Relaxed structures: CsH2PO4

In CsH2PO4, every P atom was replaced by As or Sb. Each began in the structure of CsH2PO4, and the atoms and the lattice relaxed within its symmetry.

CsH2PO4 (P21), relaxed in PBE (VASP):
{"group": "P2_1", "cell": {"a": 4.953, "b": 6.474, "c": 8.031, "beta": 105.58}, "sites": [["Cs", "2a", 0.2787, 0.2175, 0.7322], ["H", "2a", 0.0361, 0.983, 0.0271], ["H", "2a", 0.3335, 0.7254, 0.6539], ["O", "2a", 0.0339, 0.7263, 0.6743], ["O", "2a", 0.1969, 0.4171, 0.1174], ["O", "2a", 0.2071, 0.0205, 0.1318], ["O", "2a", 0.4846, 0.2234, 0.3829], ["P", "2a", 0.1973, 0.2303, 0.2344]]}

CsH2PO4 (P21), relaxed in PBE+D3(BJ) (CP2K):
{"group": "P2_1", "cell": {"a": 4.948, "b": 6.381, "c": 7.95, "beta": 106.44}, "sites": [["Cs", "2a", 0.2704, 0.2188, 0.7346], ["H", "2a", 0.0365, 0.982, 0.0258], ["H", "2a", 0.3298, 0.7255, 0.6491], ["O", "2a", 0.032, 0.7251, 0.6754], ["O", "2a", 0.2039, 0.4205, 0.1185], ["O", "2a", 0.2137, 0.0179, 0.1317], ["O", "2a", 0.4909, 0.2234, 0.3901], ["P", "2a", 0.2023, 0.2304, 0.2361]]}

CsH2AsO4 (P21), relaxed in PBE+D3(BJ) (CP2K):
{"group": "P2_1", "cell": {"a": 5.094, "b": 6.642, "c": 8.136, "beta": 106.3}, "sites": [["As", "2a", 0.2133, 0.235, 0.2367], ["Cs", "2a", 0.287, 0.2247, 0.7331], ["H", "2a", 0.0018, 0.4781, 0.9645], ["H", "2a", 0.311, 0.7211, 0.6416], ["O", "2a", 0.0253, 0.7831, 0.661], ["O", "2a", 0.1747, 0.994, 0.1374], ["O", "2a", 0.2596, 0.4165, 0.1003], ["O", "2a", 0.4788, 0.6911, 0.5999]]}

CsH2SbO4 (P21), relaxed in PBE+D3(BJ) (CP2K):
{"group": "P2_1", "cell": {"a": 5.128, "b": 6.968, "c": 8.345, "beta": 105.06}, "sites": [["Cs", "2a", 0.3163, 0.2312, 0.7398], ["H", "2a", 0.0349, 0.4738, 0.9583], ["H", "2a", 0.2894, 0.7194, 0.6122], ["O", "2a", 0.041, 0.8197, 0.6338], ["O", "2a", 0.1303, 0.9826, 0.1461], ["O", "2a", 0.28, 0.4201, 0.0947], ["O", "2a", 0.4606, 0.6584, 0.5868], ["Sb", "2a", 0.2088, 0.2384, 0.2481]]}

CsH2SbO4 (P21), held on the lattice of CsH2PO4, relaxed in PBE (VASP) (doubtful):
{"group": "P2_1", "cell": {"a": 4.953, "b": 6.473, "c": 8.032, "beta": 105.6}, "sites": [["Cs", "2a", 0.2708, 0.207, 0.7521], ["H", "2a", 0.0964, 0.9688, 0.0244], ["H", "2a", 0.2803, 0.7433, 0.5891], ["O", "2a", 0.0598, 0.6428, 0.6338], ["O", "2a", 0.1491, 0.4578, 0.11], ["O", "2a", 0.2855, 0.9959, 0.1262], ["O", "2a", 0.4606, 0.8007, 0.5569], ["Sb", "2a", 0.215, 0.2273, 0.2594]]}

CsH2SbO4 (P21), held on the lattice of CsH2PO4, relaxed in PBE+D3(BJ) (CP2K):
{"group": "P2_1", "cell": {"a": 4.948, "b": 6.381, "c": 7.949, "beta": 106.53}, "sites": [["Cs", "2a", 0.2639, 0.2034, 0.7607], ["H", "2a", 0.0834, 0.9621, 0.0291], ["H", "2a", 0.2769, 0.7547, 0.5736], ["O", "2a", 0.0693, 0.6486, 0.6331], ["O", "2a", 0.1674, 0.4555, 0.1068], ["O", "2a", 0.2777, 0.9842, 0.1328], ["O", "2a", 0.456, 0.8082, 0.539], ["Sb", "2a", 0.2193, 0.2267, 0.2668]]}
